Relaxed structures: ErAg2In

Films of ErAg2In with (110) faces were cut to different thicknesses. Each has the bulk's composition, and bare surfaces. The in-plane lattice was held at the bulk's, and all atoms relaxed.

ErAg2In (Fm-3m), spin-polarized, relaxed in PBEsol:
{"group": "Fm-3m", "cell": {"a": 6.893}, "sites": [["Ag", "8c", 0.25, 0.25, 0.25], ["Er", "4a", 0, 0, 0], ["In", "4b", 0, 0, 0.5]]}

ErAg2In (Fm-3m), spin-polarized, relaxed in r2SCAN:
{"group": "Fm-3m", "cell": {"a": 6.929}, "sites": [["Ag", "8c", 0.25, 0.25, 0.25], ["Er", "4a", 0, 0, 0], ["In", "4b", 0, 0, 0.5]]}

The (110) surface of ErAg2In (Fm-3m), 4.9 Å film, spin-polarized, relaxed in PBEsol:
8
Lattice="4.8739 0 0 0 6.8927 0 0 0 15.4369" pbc="T T F"
Er 2.437 3.446 6.317
Ag 0 1.472 6.524
Ag 0 5.42 6.524
In 2.437 0 6.808
In 0 3.446 8.629
Ag 2.437 1.974 8.913
Ag 2.437 4.919 8.913
Er 0 0 9.12

The (110) surface of ErAg2In (Fm-3m), 4.9 Å film, spin-polarized, relaxed in r2SCAN:
8
Lattice="4.8999 0 0 0 6.9295 0 0 0 15.4369" pbc="T T F"
Ag 0 1.528 6.41
Ag 0 5.402 6.41
Er 2.45 3.465 6.499
In 2.45 0 6.731
In 0 3.465 8.706
Er 0 0 8.938
Ag 2.45 1.937 9.027
Ag 2.45 4.993 9.027

The (110) surface of ErAg2In (Fm-3m), 7.3 Å film, spin-polarized, relaxed in PBEsol:
12
Lattice="4.8739 0 0 0 6.8927 0 0 0 17.8738" pbc="T T F"
Er 2.437 3.446 6.341
Ag 0 1.554 6.463
Ag 0 5.339 6.463
In 2.437 0 6.636
Er 0 0 8.937
Ag 2.437 1.891 8.937
In 0 3.446 8.937
Ag 2.437 5.002 8.937
In 2.437 0 11.238
Ag 0 1.554 11.41
Ag 0 5.339 11.41
Er 2.437 3.446 11.533

The (110) surface of ErAg2In (Fm-3m), 7.3 Å film, spin-polarized, relaxed in r2SCAN:
12
Lattice="4.8999 0 0 0 6.9295 0 0 0 17.8738" pbc="T T F"
Ag 0 1.579 6.425
Er 2.45 3.465 6.364
Ag 0 5.351 6.425
In 2.45 0 6.607
Er 0 0 8.937
Ag 2.45 1.879 8.937
In 0 3.465 8.937
Ag 2.45 5.05 8.937
In 2.45 0 11.267
Ag 0 1.579 11.449
Ag 0 5.351 11.449
Er 2.45 3.465 11.509

The (110) surface of ErAg2In (Fm-3m), 9.7 Å film, spin-polarized, relaxed in PBEsol:
16
Lattice="4.8739 0 0 0 6.8927 0 0 0 20.3107" pbc="T T F"
Er 2.437 3.446 6.21
In 2.437 0 6.527
Ag 0 1.593 6.569
Ag 0 5.3 6.569
Ag 2.437 1.828 8.767
Ag 2.437 5.064 8.767
In 0 3.446 8.95
Er 0 0 9.031
Er 2.437 3.446 11.28
In 2.437 0 11.361
Ag 0 1.618 11.544
Ag 0 5.275 11.544
Ag 2.437 1.854 13.742
Ag 2.437 5.039 13.742
In 0 3.446 13.784
Er 0 0 14.1

The (110) surface of ErAg2In (Fm-3m), 9.7 Å film, spin-polarized, relaxed in r2SCAN:
16
Lattice="4.8999 0 0 0 6.9295 0 0 0 20.3107" pbc="T T F"
Er 2.45 3.465 6.324
In 2.45 0 6.52
Ag 0 1.606 6.47
Ag 0 5.323 6.47
Ag 2.45 1.808 8.856
In 0 3.465 8.932
Ag 2.45 5.121 8.856
Er 0 0 8.962
Er 2.45 3.465 11.349
In 2.45 0 11.379
Ag 0 1.657 11.455
Ag 0 5.273 11.455
Ag 2.45 1.858 13.841
In 0 3.465 13.79
Ag 2.45 5.071 13.841
Er 0 0 13.987
